Relaxed structures: In4Ga2As3Sb3

One point defect at a time was put into In4Ga2As3Sb3: Sb vacancy (site 2 of 3); Sb interstitial. The perfect cell has 36 atoms. Its lattice was held, and the atoms relaxed.

In4Ga2As3Sb3 (P3m1), relaxed in r2SCAN:
{"group": "P3m1", "cell": {"a": 4.382, "c": 21.576}, "sites": [["As", "1a", 0, 0, 0.8603], ["As", "1b", "1/3", "2/3", 0.205], ["As", "1b", "1/3", "2/3", 0.7146], ["Ga", "1b", "1/3", "2/3", 0.8291], ["Ga", "1c", "2/3", "1/3", 0.6842], ["In", "1a", 0, 0, 0.5091], ["In", "1a", 0, 0, 0.9822], ["In", "1b", "1/3", "2/3", 0.3269], ["In", "1c", "2/3", "1/3", 0.165], ["Sb", "1a", 0, 0, 0.3788], ["Sb", "1c", "2/3", "1/3", 0.0343], ["Sb", "1c", "2/3", "1/3", 0.5605]]}

A neutral Sb vacancy (site 2 of 3) in In4Ga2As3Sb3 (P3m1), 36-atom cell, spin-polarized, relaxed in r2SCAN:
{"group": "P31m", "cell": {"a": 7.59, "c": 21.576}, "sites": [["As", "1a", 0, 0, 0.1407], ["As", "2b", "1/3", "2/3", 0.1404], ["As", "3c", 0, 0.3293, 0.7862], ["As", "3c", 0, 0.3348, 0.2889], ["Ga", "3c", 0, 0.3345, 0.1732], ["Ga", "3c", 0, 0.6727, 0.321], ["In", "1a", 0, 0, 0.0172], ["In", "1a", 0, 0, 0.522], ["In", "2b", "1/3", "2/3", 0.0174], ["In", "2b", "1/3", "2/3", 0.4939], ["In", "3c", 0, 0.2669, 0.6604], ["In", "3c", 0, 0.6676, 0.8275], ["Sb", "2b", "1/3", "2/3", 0.6246], ["Sb", "3c", 0, 0.6657, 0.9616], ["Sb", "3c", 0, 0.6852, 0.4466]]}

A neutral Sb vacancy (site 2 of 3) in In4Ga2As3Sb3 (P3m1), 36-atom cell, spin-polarized, relaxed in PBEsol:
{"group": "P31m", "cell": {"a": 7.555, "c": 21.481}, "sites": [["As", "1a", 0, 0, 0.1412], ["As", "2b", "1/3", "2/3", 0.1404], ["As", "3c", 0, 0.3297, 0.7848], ["As", "3c", 0, 0.3356, 0.2896], ["Ga", "3c", 0, 0.335, 0.1732], ["Ga", "3c", 0, 0.6734, 0.322], ["In", "1a", 0, 0, 0.0174], ["In", "1a", 0, 0, 0.5333], ["In", "2b", "1/3", "2/3", 0.0171], ["In", "2b", "1/3", "2/3", 0.4919], ["In", "3c", 0, 0.2671, 0.6589], ["In", "3c", 0, 0.6681, 0.8266], ["Sb", "2b", "1/3", "2/3", 0.6231], ["Sb", "3c", 0, 0.666, 0.9608], ["Sb", "3c", 0, 0.6968, 0.4481]]}

A neutral Sb interstitial in In4Ga2As3Sb3 (P3m1), 36-atom cell, relaxed in r2SCAN:
37
Lattice="0 7.5899 0 -6.5731 -3.795 0 0 0 21.5763" pbc="T T T"
In -2.31 3.725 0.117
In -4.502 -0.046 0.181
In -0.052 7.539 0.399
As -2.511 3.517 2.71
As -4.779 -0.037 2.803
Sb -6.164 -3.488 3.146
Ga -3.543 -1.973 3.738
Ga -4.297 2.2 3.68
Ga -0.395 3.739 3.929
As -1.193 6.161 4.193
As -4.132 2.476 6.132
Ga -4.156 -2.391 6.209
As -6.502 -0.94 6.167
As -1.642 6.593 6.508
Ga -1.914 1.497 6.876
Ga -6.196 1.384 7.098
Sb -4.219 -2.422 9.081
Sb -2.008 1.38 9.52
Sb -6.337 1.364 9.7
In -6.294 -3.595 10.522
In -4.143 -0.055 10.542
In -2.133 3.961 10.474
Sb -6.466 -3.717 13.326
Sb -4.281 0.012 13.338
Sb -2.137 3.858 13.288
In -6.522 -1.192 14.427
In -4.299 2.563 14.42
In -2.082 6.366 14.427
As -2.171 6.331 17.042
As -4.358 2.526 17.05
As -0.005 2.56 17.053
In -4.386 -2.52 17.854
In -6.566 1.292 17.908
In -2.176 1.252 17.912
Sb -4.524 -2.588 20.661
Sb -2.234 1.149 20.731
Sb -0.107 5.066 20.72

A neutral Sb interstitial in In4Ga2As3Sb3 (P3m1), 36-atom cell, relaxed in PBEsol:
37
Lattice="0 7.5552 0 -6.543 -3.7776 0 0 0 21.4809" pbc="T T T"
In -2.28 3.727 0.105
In -4.46 -0.027 0.159
In -0.025 -0.012 0.472
As -2.508 3.486 2.684
As -4.755 -0.036 2.767
Sb -6.149 -3.388 3.213
Ga -3.513 -1.967 3.692
Ga -4.316 2.2 3.672
Ga -0.388 3.659 3.9
As -1.16 6.097 4.175
Ga -4.145 -2.391 6.141
As -4.125 2.474 6.118
As -6.459 -0.966 6.15
As -1.679 6.523 6.49
Ga -1.915 1.468 6.84
Ga -6.179 1.368 7.071
Sb -4.212 -2.422 9.002
Sb -2.008 1.36 9.478
Sb -6.312 1.35 9.672
In -2.143 3.94 10.413
In -6.26 -3.575 10.477
In -4.129 -0.085 10.492
Sb -2.131 3.838 13.214
Sb -6.436 -3.695 13.268
Sb -4.261 0.007 13.274
In -6.497 -1.178 14.367
In -4.279 2.548 14.354
In -2.07 6.332 14.361
As -4.333 2.516 16.975
As -0.003 2.564 16.985
As -2.16 6.306 16.967
In -4.366 -2.505 17.766
In -6.533 1.303 17.839
In -2.158 1.251 17.828
Sb -4.507 -2.568 20.565
Sb -2.189 1.152 20.637
Sb -0.095 5.095 20.644
